Tetragonal LaAg2In2 from first principles

LaAg2In2 was modelled from LaAg2Al2 (I4/mmm) by replacing Al by In.

How was it computed?
We optimised the atoms and lattice with plane-wave r2SCAN in VASP, keeping the symmetry. We then ran the hybrid HSE06 (VASP) on the result. For comparison we relaxed it with PBEsol (VASP) and the machine-learned potential PET-OMat-S.

Computing times, on virtual CPUs of a shared Intel Xeon server
Method | k-points | One run
r2SCAN (VASP) | 9×9×9 | not given
r2SCAN (GPAW) | 9×9×9 | 6 min on 8 CPUs
PBEsol (VASP) | 9×9×9 | not given
LAK (VASP) | 9×9×9 | not given
TM (VASP) | 9×9×9 | not given
HSE06 (VASP) | 8×8×8 | not given
PET-OMat-S | n/a | under 1 s on 1 CPU
One run is the wall time to compute the 5-atom cell from scratch, at fixed geometry with those k-points, plus any analysis of its bands, orbitals and charges, which differs between methods. HSE06 (VASP) takes its exact exchange from every second k-point along each axis.

HSE06 tends to make a metal's bands too wide and its moments too large, so a GGA is often nearer to measurement. The density of states is a broadened average over interpolated bands, and can be 20% or more from the value at the Fermi level itself. The k-mesh alone can make changes of about 3% in the density of states, so its trend here is hardly resolved.

Where are the atoms?
The crystal is tetragonal (I4/mmm). Its primitive cell in POSCAR format:
LaAg2In2
1.0
-4.7214 0 0
0 4.7214 0
2.3607 -2.3607 -5.5517
In Ag La
2 2 1
Direct
0.6238 0.6238 0.2476
0.3762 0.3762 0.7524
0.75 0.25 0.5
0.25 0.75 0.5
0 0 0

What is known of its stability?
At 0 K, PET-OMat-S finds a vibration that is very soft or unstable.

What does the calculation predict?
Property | Method and value
Formation energy (eV/atom) | r2SCAN gives −0.379, PBEsol gives −0.313, PET-OMat-S gives −0.301
Volume per atom (Å³) | r2SCAN gives 24.75, PBEsol gives 23.90, PET-OMat-S gives 25.28
Density of states within 0.4 eV of E_F (states/eV per atom) | r2SCAN gives 0.57, HSE06 gives 0.48, PBEsol gives 0.61

It has no band gap in r2SCAN. It has none in HSE06 either.